Relaxed structures: MoN2F4

Hydrostatic pressure was applied to MoN2F4. The atoms and the lattice relaxed at each pressure.

MoN2F4 (P-1), spin-polarized, relaxed in vdW-DF2 (VASP):
{"group": "P-1", "cell": {"a": 3.357, "b": 4.6, "c": 7.533, "alpha": 86.33, "beta": 88.95, "gamma": 89.13}, "sites": [["F", "2i", 0.0061, 0.6556, 0.1575], ["F", "2i", 0.4946, 0.8524, 0.8674], ["Mo", "1a", 0, 0, 0], ["N", "2i", 0.4992, 0.6208, 0.4916]]}

MoN2F4 (P-1), at 1 GPa, spin-polarized, relaxed in r2SCAN+rVV10 (our DFT code):
{"group": "P-1", "cell": {"a": 3.255, "b": 4.371, "c": 7.286, "alpha": 82.53, "beta": 88.51, "gamma": 89.11}, "sites": [["F", "2i", 0.0072, 0.6268, 0.1589], ["F", "2i", 0.4961, 0.8687, 0.8628], ["Mo", "1a", 0, 0, 0], ["N", "2i", 0.4892, 0.6259, 0.4876]]}

MoN2F4 (P-1), at 1 GPa, spin-polarized, relaxed in rVV10 (our DFT code):
{"group": "P-1", "cell": {"a": 3.303, "b": 4.418, "c": 7.264, "alpha": 84.56, "beta": 88.76, "gamma": 89.29}, "sites": [["F", "2i", 0.006, 0.6367, 0.1616], ["F", "2i", 0.4973, 0.8588, 0.8623], ["Mo", "1a", 0, 0, 0], ["N", "2i", 0.4931, 0.625, 0.4869]]}

MoN2F4 (P-1), at 2 GPa, spin-polarized, relaxed in r2SCAN+rVV10 (our DFT code):
{"group": "P-1", "cell": {"a": 3.253, "b": 4.274, "c": 7.122, "alpha": 82.92, "beta": 87.41, "gamma": 88.85}, "sites": [["F", "2i", 0.004, 0.6205, 0.1625], ["F", "2i", 0.4973, 0.1316, 0.1415], ["Mo", "1a", 0, 0, 0], ["N", "2i", 0.4478, 0.623, 0.4936]]}

MoN2F4 (P-1), at 2 GPa, spin-polarized, relaxed in rVV10 (our DFT code):
{"group": "P-1", "cell": {"a": 3.299, "b": 4.324, "c": 7.11, "alpha": 84.48, "beta": 87.47, "gamma": 88.95}, "sites": [["F", "2i", 0.0018, 0.6287, 0.1652], ["F", "2i", 0.4947, 0.14, 0.1421], ["Mo", "1a", 0, 0, 0], ["N", "2i", 0.4541, 0.6238, 0.4922]]}

MoN2F4 (P-1), at 4 GPa, spin-polarized, relaxed in r2SCAN+rVV10 (our DFT code):
{"group": "P-1", "cell": {"a": 3.245, "b": 4.148, "c": 6.926, "alpha": 82.19, "beta": 87.52, "gamma": 89.01}, "sites": [["F", "2i", 0.0068, 0.6052, 0.1668], ["F", "2i", 0.4981, 0.1248, 0.1479], ["Mo", "1a", 0, 0, 0], ["N", "2i", 0.438, 0.624, 0.4946]]}

MoN2F4 (P-1), at 4 GPa, spin-polarized, relaxed in rVV10 (our DFT code):
{"group": "P-1", "cell": {"a": 3.308, "b": 4.126, "c": 6.941, "alpha": 82.24, "beta": 88.68, "gamma": 89.35}, "sites": [["F", "2i", 0.0015, 0.402, 0.8311], ["F", "2i", 0.4948, 0.123, 0.1488], ["Mo", "1a", 0, 0, 0], ["N", "2i", 0.4328, 0.6238, 0.4941]]}

MoN2F4 (P-1), at 4 GPa, spin-polarized, relaxed in vdW-DF2 (VASP):
{"group": "P-1", "cell": {"a": 3.332, "b": 4.264, "c": 6.978, "alpha": 83.48, "beta": 87.39, "gamma": 88.88}, "sites": [["F", "2i", 0.0043, 0.6143, 0.1692], ["F", "2i", 0.4961, 0.1328, 0.1484], ["Mo", "1a", 0, 0, 0], ["N", "2i", 0.4476, 0.6248, 0.493]]}

MoN2F4 (P-1), at 4 GPa, spin-polarized, relaxed in optB88-vdW (VASP):
{"group": "P-1", "cell": {"a": 3.29, "b": 4.108, "c": 6.945, "alpha": 82.3, "beta": 88.92, "gamma": 89.28}, "sites": [["F", "2i", 0.004, 0.4018, 0.8323], ["F", "2i", 0.4932, 0.122, 0.1479], ["Mo", "1a", 0, 0, 0], ["N", "2i", 0.433, 0.6254, 0.4938]]}
